Crystal record: RbICl6 (R-3m)

The starting structure is a calculated one from the Open Quantum Materials Database.

How was it computed?
VASP relaxed the cell in HSE06, with PBE PAW potentials (Cl, Rb_sv, I_GW), a 450 eV cutoff, Gaussian smearing of 0.02 eV, 25% exact exchange screened at 0.2 1/Å, and energies, forces and stresses corrected to twice the k-points along each axis by r2SCAN's change. A copy was also relaxed with r2SCAN (VASP) and the machine-learned potential MACE-MPA-0.

Computing times, on virtual CPUs of a shared Intel Xeon server
Method | k-points | One run
HSE06 (VASP) | 3×3×3 | not given
r2SCAN (VASP) | 5×5×5 | not given
TPSS (Quantum ESPRESSO) | 5×5×5 | 3.5 min on 4 CPUs
rMGGAC (VASP) | 5×5×5 | not given
r2SCANh (VASP) | 3×3×3 | not given
HSE06+BSE (VASP) | 5×5×5 | not given
MACE-MPA-0 | n/a | under 1 s on 1 CPU
One run is the wall time to compute the 8-atom cell from scratch, at fixed geometry with those k-points, plus any analysis of its bands, orbitals and charges, which differs between methods. Semilocal runs correct the energies, forces and stresses of HSE06 (VASP) for a coarse k-mesh, and a single run's time leaves them out. The time of a method with +BSE in its name includes its semilocal bands and screening, but not the run whose gap it borrows.

A machine-learned potential finds that this structure, once disturbed, distorts and gains at least 15 meV per atom. Spin-orbit coupling is left out of the properties listed below, though the crystal holds I. The formation energy's elemental references include the I2 molecule. Optical values are for the mean permittivity over polarisations, from direct transitions, broadened by 0.1 eV or more, and lack excitons, local fields and phonons. They have a k-mesh of their own (10×10×10), which can leave them a few per cent off. For HSE06 they come from its own bands, often on a coarser mesh. The onset of absorption is not the band gap. In tests on known crystals, it was typically 23% too low in PBEsol and 8% too low in r2SCAN, but 9% too high with the hybrid HSE06. The HSE06 k-mesh is coarse, which can put its gap about 0.05 eV off.

Where are the atoms?
The crystal is trigonal (R-3m). Its primitive cell in POSCAR format:
RbICl6
1.0
4.1609 -5.2031 0.1971
4.1609 5.2031 0.1971
-2.6263 0 6.1258
Cl Rb I
6 1 1
Direct
0.221 0.221 0.5527
0.779 0.779 0.4473
0.779 0.4473 0.779
0.221 0.5527 0.221
0.5527 0.221 0.221
0.4473 0.779 0.779
0 0 0
0.5 0.5 0.5

What is known of its stability?
At 0 K, PBEsol in the program GPAW finds a vibration that is very soft or unstable.

What does the calculation predict?
Method | Band gap (eV) | Formation energy (eV/atom) | Volume per atom (Å³) | Onset of strong absorption (10 per μm), in eV
HSE06 | 2.85 | −0.600 | 33.83 | 2.98
r2SCAN | 2.16 | −0.779 | 30.94 | 2.32
MACE-MPA-0 | n/a | −0.798 | 34.40 | n/a

In HSE06 the gap is nearly direct. LDA in the program Quantum ESPRESSO disagrees on the volume per atom, giving 27.10 Å³. Excitons were added by the Bethe-Salpeter equation (HSE06+BSE, in VASP), on r2SCAN bands moved rigidly to the gap of HSE06. In tests, such excitons' binding energies lay 10 to 90% above those of published calculations. The ions are held still. In a polar crystal their screening weakens the real binding, at times severalfold if it is well under 1 eV. HSE06's gap is often 1 to 3 eV too narrow in a wide-gap crystal, and about 1 eV in a thin film, which puts the excitons too low by as much, and an index up to 15% too high. In HSE06+BSE, the lowest direct exciton's binding energy is 1.10 eV, the lowest bright exciton's energy is 1.91 eV and the onset of strong absorption is 2.08 eV. The binding energy counts from the smallest direct gap, and that exciton is dark or weak.